Relaxed structures: Hg3Zn4S3Te4

In Hg3Zn4S3Te4, every Zn atom was replaced by Be, Mg or Mn. Each began in the structure of Hg3Zn4S3Te4, and the atoms and the lattice relaxed within its symmetry.

Hg3Be4S3Te4 (R3m), unstable to distortion according to a learned potential, relaxed in PBEsol (VASP):
{"group": "R3m", "cell": {"a": 3.977, "c": 71.518}, "sites": [["Be", "3a", 0, 0, 0.0591], ["Be", "3a", 0, 0, 0.3553], ["Be", "3a", 0, 0, 0.652], ["Be", "3a", 0, 0, 0.9402], ["Hg", "3a", 0, 0, 0.2183], ["Hg", "3a", 0, 0, 0.4922], ["Hg", "3a", 0, 0, 0.7759], ["S", "3a", 0, 0, 0.03], ["S", "3a", 0, 0, 0.3264], ["S", "3a", 0, 0, 0.458], ["Te", "3a", 0, 0, 0.1806], ["Te", "3a", 0, 0, 0.6182], ["Te", "3a", 0, 0, 0.7373], ["Te", "3a", 0, 0, 0.9065]]}

Hg3Mg4S3Te4 (R3m), relaxed in PBEsol (VASP):
{"group": "R3m", "cell": {"a": 4.352, "c": 74.935}, "sites": [["Hg", "3a", 0, 0, 0.2159], ["Hg", "3a", 0, 0, 0.5058], ["Hg", "3a", 0, 0, 0.7867], ["Mg", "3a", 0, 0, 0.0671], ["Mg", "3a", 0, 0, 0.349], ["Mg", "3a", 0, 0, 0.6418], ["Mg", "3a", 0, 0, 0.9346], ["S", "3a", 0, 0, 0.5395], ["S", "3a", 0, 0, 0.6744], ["S", "3a", 0, 0, 0.9672], ["Te", "3a", 0, 0, 0.1045], ["Te", "3a", 0, 0, 0.2536], ["Te", "3a", 0, 0, 0.3862], ["Te", "3a", 0, 0, 0.8237]]}

Hg3Mn4S3Te4 (R3m), spin-polarized, relaxed in PBEsol (VASP):
{"group": "R3m", "cell": {"a": 4.276, "c": 73.624}, "sites": [["Hg", "3a", 0, 0, 0.2177], ["Hg", "3a", 0, 0, 0.5064], ["Hg", "3a", 0, 0, 0.7855], ["Mn", "3a", 0, 0, 0.0655], ["Mn", "3a", 0, 0, 0.3475], ["Mn", "3a", 0, 0, 0.642], ["Mn", "3a", 0, 0, 0.9367], ["S", "3a", 0, 0, 0.5404], ["S", "3a", 0, 0, 0.6747], ["S", "3a", 0, 0, 0.9685], ["Te", "3a", 0, 0, 0.1014], ["Te", "3a", 0, 0, 0.2561], ["Te", "3a", 0, 0, 0.385], ["Te", "3a", 0, 0, 0.8228]]}

Hg3Mn4S3Te4 (R3m), held on the lattice of Hg3Zn4S3Te4, spin-polarized, relaxed in r2SCAN (VASP):
{"group": "R3m", "cell": {"a": 4.244, "c": 73.779}, "sites": [["Hg", "3a", 0, 0, 0.214], ["Hg", "3a", 0, 0, 0.4936], ["Hg", "3a", 0, 0, 0.7828], ["Mn", "3a", 0, 0, 0.064], ["Mn", "3a", 0, 0, 0.3582], ["Mn", "3a", 0, 0, 0.6518], ["Mn", "3a", 0, 0, 0.9338], ["S", "3a", 0, 0, 0.0318], ["S", "3a", 0, 0, 0.3255], ["S", "3a", 0, 0, 0.4598], ["Te", "3a", 0, 0, 0.1771], ["Te", "3a", 0, 0, 0.6149], ["Te", "3a", 0, 0, 0.7449], ["Te", "3a", 0, 0, 0.8979]]}

Hg3Mn4S3Te4 (R3m), held on the lattice of Hg3Zn4S3Te4, spin-polarized, relaxed in PBEsol (VASP):
{"group": "R3m", "cell": {"a": 4.211, "c": 73.23}, "sites": [["Hg", "3a", 0, 0, 0.2146], ["Hg", "3a", 0, 0, 0.4932], ["Hg", "3a", 0, 0, 0.7816], ["Mn", "3a", 0, 0, 0.0626], ["Mn", "3a", 0, 0, 0.3581], ["Mn", "3a", 0, 0, 0.6532], ["Mn", "3a", 0, 0, 0.9349], ["S", "3a", 0, 0, 0.031], ["S", "3a", 0, 0, 0.3254], ["S", "3a", 0, 0, 0.4594], ["Te", "3a", 0, 0, 0.1775], ["Te", "3a", 0, 0, 0.6157], ["Te", "3a", 0, 0, 0.7435], ["Te", "3a", 0, 0, 0.8993]]}
